Relaxed structures: MnO2

In MnO2, one Mn atom in 12 was replaced by Nb or Pb. All runs used one cell of 36 atoms, in which the atoms and the lattice relaxed.

Nb substituting for Mn in MnO2 (P42nm), 1 in 12, spin-polarized, relaxed in PBE (VASP):
36
Lattice="-4.4893 4.4893 0 -4.481 -4.481 0 4.4852 -0.0042 8.6614" pbc="T T T"
O -3.077 -3.077 0
O -1.404 -1.404 0
Mn -4.485 0.004 0.017
Nb 0 0 0.006
O -3.612 -0.87 1.439
O -5.359 0.878 1.439
Mn -2.241 -2.241 1.493
O -0.895 0.895 1.496
Mn -2.245 2.245 1.488
O -3.594 3.594 1.496
O -3.114 -3.114 2.897
O -5.854 -1.364 2.889
O -1.367 -1.367 2.897
Mn -4.485 0.004 2.882
O -3.117 1.373 2.889
Mn 0 0 2.974
Mn -2.241 -2.241 4.349
O -3.613 -0.868 4.304
O 0.872 -0.872 4.346
O -5.357 0.876 4.304
O -0.872 0.872 4.346
Mn -2.245 2.245 4.333
Mn -4.485 0.004 5.71
O -1.366 -1.366 5.756
Mn 0 0 5.803
O -3.117 1.372 5.75
O 1.366 1.366 5.756
O -1.372 3.117 5.75
O -0.887 -3.594 7.152
Mn -2.241 -2.241 7.197
O -3.594 -0.887 7.152
O 0.87 -0.87 7.215
O -0.87 0.87 7.215
Mn -2.245 2.245 7.186
O -1.38 -1.38 8.66
O 1.38 1.38 8.66

Pb substituting for Mn in MnO2 (P42nm), 1 in 12, spin-polarized, relaxed in PBE (VASP):
36
Lattice="-4.483 4.483 0 -4.5076 -4.5076 0 4.4953 0.0123 8.766" pbc="T T T"
O -3.029 -3.029 0
O -1.478 -1.478 0
Mn -4.495 -0.012 0.013
Pb 0 0 0.002
Mn -2.254 -2.254 1.522
O -3.631 -0.876 1.46
O -5.359 0.852 1.46
Mn -2.241 2.241 1.549
O -0.915 0.915 1.674
O -3.568 3.568 1.674
Mn -4.495 -0.012 2.911
O -3.128 -3.128 2.95
O -5.866 -1.383 2.953
O -1.38 -1.38 2.95
O -3.125 1.358 2.953
Mn 0 0 3.055
O -3.62 -0.887 4.33
O -5.37 0.863 4.33
Mn -2.254 -2.254 4.387
O 0.879 -0.879 4.426
O -0.879 0.879 4.426
Mn -2.241 2.241 4.401
Mn -4.495 -0.012 5.729
O -1.367 -1.367 5.798
O -3.116 1.367 5.808
O 1.367 1.367 5.798
O -1.367 3.116 5.808
Mn 0 0 5.874
O -0.933 -3.574 7.08
O -3.574 -0.933 7.08
Mn -2.254 -2.254 7.245
O 0.866 -0.866 7.296
O -0.866 0.866 7.296
Mn -2.241 2.241 7.263
O -1.398 -1.398 8.76
O 1.398 1.398 8.76
